Relaxed structures: TaVGa

Biaxial strain was applied to TaVGa in the (100) plane. Positive strain is tensile. Indices refer to the conventional cell of the ordered crystal (Imma). On the cubic axes of the simpler crystal in which V and Ga aren't told apart, (100) is of the type {110}. The atoms and the rest of the lattice relaxed, so that the only stress is the imposed one.

TaVGa (Imma), relaxed in HSE12s:
{"group": "Imma", "cell": {"a": 4.953, "b": 5.018, "c": 7.266}, "sites": [["Ga", "4a", 0, 0, 0], ["Ta", "4e", 0, 0.25, 0.6241], ["V", "4c", 0.25, 0.25, 0.25]]}

TaVGa (Imma), -1% biaxial strain in the (100) plane, relaxed in r2SCAN:
{"group": "Imma", "cell": {"a": 4.988, "b": 4.999, "c": 7.182}, "sites": [["Ga", "4a", 0, 0, 0], ["Ta", "4e", 0, 0.25, 0.6244], ["V", "4c", 0.25, 0.25, 0.25]]}

TaVGa (Imma), -1% biaxial strain in the (100) plane, relaxed in PBEsol:
{"group": "Imma", "cell": {"a": 4.938, "b": 4.995, "c": 7.139}, "sites": [["Ga", "4a", 0, 0, 0], ["Ta", "4e", 0, 0.25, 0.6242], ["V", "4c", 0.25, 0.25, 0.25]]}

TaVGa (Imma), -1% biaxial strain in the (100) plane, relaxed in HSE06:
{"group": "Imma", "cell": {"a": 4.978, "b": 4.996, "c": 7.187}, "sites": [["Ga", "4d", 0.25, 0.25, 0.75], ["Ta", "4e", 0, 0.25, 0.1258], ["V", "4b", 0, 0, 0.5]]}

TaVGa (Imma), -1% biaxial strain in the (100) plane, relaxed in HSE12s:
{"group": "Imma", "cell": {"a": 4.968, "b": 4.991, "c": 7.193}, "sites": [["Ga", "4d", 0.25, 0.25, 0.75], ["Ta", "4e", 0, 0.25, 0.1258], ["V", "4b", 0, 0, 0.5]]}

TaVGa (Imma), -0.5% biaxial strain in the (100) plane, relaxed in r2SCAN:
{"group": "Imma", "cell": {"a": 4.967, "b": 5.024, "c": 7.218}, "sites": [["Ga", "4a", 0, 0, 0], ["Ta", "4e", 0, 0.25, 0.6244], ["V", "4c", 0.25, 0.25, 0.25]]}

TaVGa (Imma), -0.5% biaxial strain in the (100) plane, relaxed in PBEsol:
{"group": "Imma", "cell": {"a": 4.914, "b": 5.02, "c": 7.175}, "sites": [["Ga", "4a", 0, 0, 0], ["Ta", "4e", 0, 0.25, 0.6243], ["V", "4c", 0.25, 0.25, 0.25]]}

TaVGa (Imma), -0.5% biaxial strain in the (100) plane, relaxed in HSE06:
{"group": "Imma", "cell": {"a": 4.976, "b": 5.003, "c": 7.224}, "sites": [["Ga", "4a", 0, 0, 0], ["Ta", "4e", 0, 0.25, 0.6242], ["V", "4c", 0.25, 0.25, 0.25]]}

TaVGa (Imma), -0.5% biaxial strain in the (100) plane, relaxed in HSE12s:
{"group": "Imma", "cell": {"a": 4.972, "b": 4.993, "c": 7.229}, "sites": [["Ga", "4a", 0, 0, 0], ["Ta", "4e", 0, 0.25, 0.6242], ["V", "4c", 0.25, 0.25, 0.25]]}

TaVGa (Imma), +0.5% biaxial strain in the (100) plane, relaxed in r2SCAN:
{"group": "Imma", "cell": {"a": 4.923, "b": 5.074, "c": 7.291}, "sites": [["Ga", "4a", 0, 0, 0], ["Ta", "4e", 0, 0.25, 0.6245], ["V", "4c", 0.25, 0.25, 0.25]]}

TaVGa (Imma), +0.5% biaxial strain in the (100) plane, relaxed in PBEsol:
{"group": "Imma", "cell": {"a": 4.868, "b": 5.07, "c": 7.247}, "sites": [["Ga", "4a", 0, 0, 0], ["Ta", "4e", 0, 0.25, 0.6247], ["V", "4c", 0.25, 0.25, 0.25]]}

TaVGa (Imma), +0.5% biaxial strain in the (100) plane, relaxed in HSE06:
{"group": "Imma", "cell": {"a": 4.939, "b": 5.053, "c": 7.296}, "sites": [["Ga", "4a", 0, 0, 0], ["Ta", "4e", 0, 0.25, 0.6243], ["V", "4c", 0.25, 0.25, 0.25]]}

TaVGa (Imma), +0.5% biaxial strain in the (100) plane, relaxed in HSE12s:
{"group": "Imma", "cell": {"a": 4.934, "b": 5.044, "c": 7.302}, "sites": [["Ga", "4a", 0, 0, 0], ["Ta", "4e", 0, 0.25, 0.6242], ["V", "4c", 0.25, 0.25, 0.25]]}

TaVGa (Imma), +1% biaxial strain in the (100) plane, relaxed in r2SCAN:
{"group": "Imma", "cell": {"a": 4.902, "b": 5.1, "c": 7.327}, "sites": [["Ga", "4a", 0, 0, 0], ["Ta", "4e", 0, 0.25, 0.6247], ["V", "4c", 0.25, 0.25, 0.25]]}

TaVGa (Imma), +1% biaxial strain in the (100) plane, relaxed in PBEsol:
{"group": "Imma", "cell": {"a": 4.846, "b": 5.096, "c": 7.283}, "sites": [["Ga", "4a", 0, 0, 0], ["Ta", "4e", 0, 0.25, 0.625], ["V", "4c", 0.25, 0.25, 0.25]]}

TaVGa (Imma), +1% biaxial strain in the (100) plane, relaxed in HSE06:
{"group": "Imma", "cell": {"a": 4.92, "b": 5.079, "c": 7.333}, "sites": [["Ga", "4a", 0, 0, 0], ["Ta", "4e", 0, 0.25, 0.6243], ["V", "4c", 0.25, 0.25, 0.25]]}

TaVGa (Imma), +1% biaxial strain in the (100) plane, relaxed in HSE12s:
{"group": "Imma", "cell": {"a": 4.917, "b": 5.069, "c": 7.338}, "sites": [["Ga", "4a", 0, 0, 0], ["Ta", "4e", 0, 0.25, 0.6242], ["V", "4c", 0.25, 0.25, 0.25]]}

TaVGa (Imma), +1% biaxial strain in the (100) plane, other dimensions held, relaxed in r2SCAN:
{"group": "Imma", "cell": {"a": 4.945, "b": 5.1, "c": 7.327}, "sites": [["Ga", "4a", 0, 0, 0], ["Ta", "4e", 0, 0.25, 0.6245], ["V", "4c", 0.25, 0.25, 0.25]]}

TaVGa (Imma), +1% biaxial strain in the (100) plane, other dimensions held, relaxed in PBEsol:
{"group": "Imma", "cell": {"a": 4.891, "b": 5.096, "c": 7.283}, "sites": [["Ga", "4a", 0, 0, 0], ["Ta", "4e", 0, 0.25, 0.6247], ["V", "4c", 0.25, 0.25, 0.25]]}

TaVGa (Imma), +1% biaxial strain in the (100) plane, other dimensions held, relaxed in HSE06:
{"group": "Imma", "cell": {"a": 4.957, "b": 5.079, "c": 7.333}, "sites": [["Ga", "4a", 0, 0, 0], ["Ta", "4e", 0, 0.25, 0.6241], ["V", "4c", 0.25, 0.25, 0.25]]}

TaVGa (Imma), +1% biaxial strain in the (100) plane, other dimensions held, relaxed in HSE12s:
{"group": "Imma", "cell": {"a": 4.953, "b": 5.069, "c": 7.338}, "sites": [["Ga", "4a", 0, 0, 0], ["Ta", "4e", 0, 0.25, 0.624], ["V", "4c", 0.25, 0.25, 0.25]]}
